Orthorhombic InAl2B2Sb4P from first principles

InAl2B2Sb4P was modelled from InAl2B2Sb5 (Imm2; itself made from GaAl4Sb5 by substitution) by replacing 20% of the Sb by As in an ordered pattern, then replacing As by P.

The geometry is from r2SCAN (VASP, 520 eV cutoff) under symmetry constraints. Values from PBEsol (VASP) and the machine-learned potential MACE-MPA-0 follow a separate relaxation.

Computing times, on virtual CPUs of a shared Intel Xeon server
Method | k-points | One run
r2SCAN (VASP) | 7×7×7 | 3.7 min on 4 CPUs
PBEsol (VASP) | 7×7×7 | 4.4 min on 1 CPU
LAK (VASP) | 7×7×7 | 12 min on 2 CPUs
MACE-MPA-0 | n/a | under 1 s on 1 CPU
One run is the wall time to compute the 10-atom cell from scratch, at fixed geometry with those k-points, plus any analysis of its bands, orbitals and charges, which differs between methods.

Spin-orbit coupling is left out of the properties listed below, though the crystal holds Sb. The formation energy's elemental references include orthorhombic P.

The crystal is orthorhombic, Imm2 (No. 44), with a = 4.037 Å, b = 20.530 Å, c = 5.741 Å. Its sites are B 4d (0, 0.2098, 0.018); Al 4d (0, 0.3972, 0.012); In 2a (0, 0, 0.960); P 2b (0, 1/2, 0.192); Sb 4d (0, 0.1143, 0.226), 4d (0, 0.2919, 0.293).

At 0 K, MACE-MPA-0 finds no imaginary vibration in a supercell of 80 atoms. In r2SCAN it is unstable against its elements.

Property | Method and value
Band gap (eV) | r2SCAN gives 0.65, PBEsol gives 0.34
Formation energy (eV/atom) | r2SCAN gives 0.029, PBEsol gives 0.134, MACE-MPA-0 gives 0.104
Volume per atom (Å³) | r2SCAN gives 23.79, PBEsol gives 23.45, MACE-MPA-0 gives 24.01
Bulk modulus (GPa) | MACE-MPA-0 gives 69
Harmonic-mean hole mass (m_e) | r2SCAN gives 0.18, PBEsol gives 0.17

In r2SCAN the gap is indirect; the valence edge is mainly Sb p. LAK in the program VASP disagrees on the band gap, giving 0.90 eV.